Relaxed structures: InTe

Biaxial strain was applied to InTe in the (111) plane. Positive strain is tensile. The atoms and the rest of the lattice relaxed, so that the only stress is the imposed one.

InTe (Fm-3m), relaxed in vdW-DF-C09 (SIESTA):
{"group": "Fm-3m", "cell": {"a": 6.224}, "sites": [["In", "4a", 0, 0, 0], ["Te", "4b", 0, 0, 0.5]]}

InTe (Fm-3m), -1% biaxial strain in the (111) plane, relaxed in PBEsol (our DFT code):
{"group": "R-3m", "cell": {"a": 4.311, "c": 10.787}, "sites": [["In", "3a", 0, 0, 0], ["Te", "3b", 0, 0, 0.5]]}

InTe (Fm-3m), -1% biaxial strain in the (111) plane, relaxed in r2SCAN (our DFT code):
{"group": "R-3m", "cell": {"a": 4.361, "c": 10.904}, "sites": [["In", "3a", 0, 0, 0], ["Te", "3b", 0, 0, 0.5]]}

InTe (Fm-3m), -2% biaxial strain in the (111) plane, relaxed in PBEsol (our DFT code):
{"group": "R-3m", "cell": {"a": 4.268, "c": 10.907}, "sites": [["In", "3a", 0, 0, 0], ["Te", "3b", 0, 0, 0.5]]}

InTe (Fm-3m), -2% biaxial strain in the (111) plane, relaxed in r2SCAN (our DFT code):
{"group": "R-3m", "cell": {"a": 4.317, "c": 11.016}, "sites": [["In", "3a", 0, 0, 0], ["Te", "3b", 0, 0, 0.5]]}

InTe (Fm-3m), -2% biaxial strain in the (111) plane, relaxed in vdW-DF-C09 (SIESTA):
{"group": "R-3m", "cell": {"a": 4.313, "c": 10.999}, "sites": [["In", "3a", 0, 0, 0], ["Te", "3b", 0, 0, 0.5]]}

InTe (Fm-3m), -3% biaxial strain in the (111) plane, relaxed in PBEsol (our DFT code):
{"group": "R-3m", "cell": {"a": 4.224, "c": 11.02}, "sites": [["In", "3a", 0, 0, 0], ["Te", "3b", 0, 0, 0.5]]}

InTe (Fm-3m), -3% biaxial strain in the (111) plane, relaxed in PBE+D3 (VASP):
{"group": "R-3m", "cell": {"a": 4.275, "c": 11.131}, "sites": [["In", "3a", 0, 0, 0], ["Te", "3b", 0, 0, 0.5]]}

InTe (Fm-3m), -3% biaxial strain in the (111) plane, relaxed in r2SCAN (our DFT code):
{"group": "R-3m", "cell": {"a": 4.273, "c": 11.117}, "sites": [["In", "3a", 0, 0, 0], ["Te", "3b", 0, 0, 0.5]]}

InTe (Fm-3m), -3% biaxial strain in the (111) plane, relaxed in vdW-DF-C09 (SIESTA):
{"group": "R-3m", "cell": {"a": 4.269, "c": 11.129}, "sites": [["In", "3a", 0, 0, 0], ["Te", "3b", 0, 0, 0.5]]}

InTe (Fm-3m), -3% biaxial strain in the (111) plane, other dimensions held, relaxed in PBEsol (our DFT code):
{"group": "R-3m", "cell": {"a": 4.224, "c": 10.667}, "sites": [["In", "3a", 0, 0, 0], ["Te", "3b", 0, 0, 0.5]]}

InTe (Fm-3m), -3% biaxial strain in the (111) plane, other dimensions held, relaxed in r2SCAN (our DFT code):
{"group": "R-3m", "cell": {"a": 4.273, "c": 10.79}, "sites": [["In", "3a", 0, 0, 0], ["Te", "3b", 0, 0, 0.5]]}

InTe (Fm-3m), -3% biaxial strain in the (111) plane, other dimensions held, relaxed in vdW-DF-C09 (SIESTA):
{"group": "R-3m", "cell": {"a": 4.269, "c": 10.781}, "sites": [["In", "3a", 0, 0, 0], ["Te", "3b", 0, 0, 0.5]]}
